Relaxed structures: ReO3

Hydrostatic pressure was applied to ReO3. The atoms and the lattice relaxed at each pressure.

ReO3 (Pm-3m), relaxed in rev-vdW-DF2 (VASP):
{"group": "Pm-3m", "cell": {"a": 3.785}, "sites": [["O", "3d", 0, 0, 0.5], ["Re", "1a", 0, 0, 0]]}

ReO3 (Pm-3m), at 5 GPa, relaxed in PBEsol (our DFT code):
{"group": "Pm-3m", "cell": {"a": 3.724}, "sites": [["O", "3d", 0, 0, 0.5], ["Re", "1a", 0, 0, 0]]}

ReO3 (Pm-3m), at 5 GPa, relaxed in rev-vdW-DF2 (VASP):
{"group": "Pm-3m", "cell": {"a": 3.761}, "sites": [["O", "3d", 0, 0, 0.5], ["Re", "1a", 0, 0, 0]]}

ReO3 (Pm-3m), at 5 GPa, relaxed in PBE (CP2K):
{"group": "Pm-3m", "cell": {"a": 3.735}, "sites": [["O", "3d", 0, 0, 0.5], ["Re", "1a", 0, 0, 0]]}

ReO3 (Pm-3m), at 10 GPa, relaxed in PBEsol (our DFT code):
{"group": "Pm-3m", "cell": {"a": 3.703}, "sites": [["O", "3d", 0, 0, 0.5], ["Re", "1a", 0, 0, 0]]}

ReO3 (Pm-3m), at 10 GPa, relaxed in rev-vdW-DF2 (VASP):
{"group": "Pm-3m", "cell": {"a": 3.738}, "sites": [["O", "3d", 0, 0, 0.5], ["Re", "1a", 0, 0, 0]]}

ReO3 (Pm-3m), at 10 GPa, relaxed in PBE (CP2K):
{"group": "Pm-3m", "cell": {"a": 3.712}, "sites": [["O", "3d", 0, 0, 0.5], ["Re", "1a", 0, 0, 0]]}

ReO3 (Pm-3m), at 20 GPa, relaxed in PBEsol (our DFT code):
{"group": "Pm-3m", "cell": {"a": 3.665}, "sites": [["O", "3d", 0, 0, 0.5], ["Re", "1a", 0, 0, 0]]}

ReO3 (Pm-3m), at 20 GPa, relaxed in rev-vdW-DF2 (VASP):
{"group": "Pm-3m", "cell": {"a": 3.698}, "sites": [["O", "3d", 0, 0, 0.5], ["Re", "1a", 0, 0, 0]]}

ReO3 (Pm-3m), at 20 GPa, relaxed in PBE (CP2K):
{"group": "Pm-3m", "cell": {"a": 3.673}, "sites": [["O", "3d", 0, 0, 0.5], ["Re", "1a", 0, 0, 0]]}
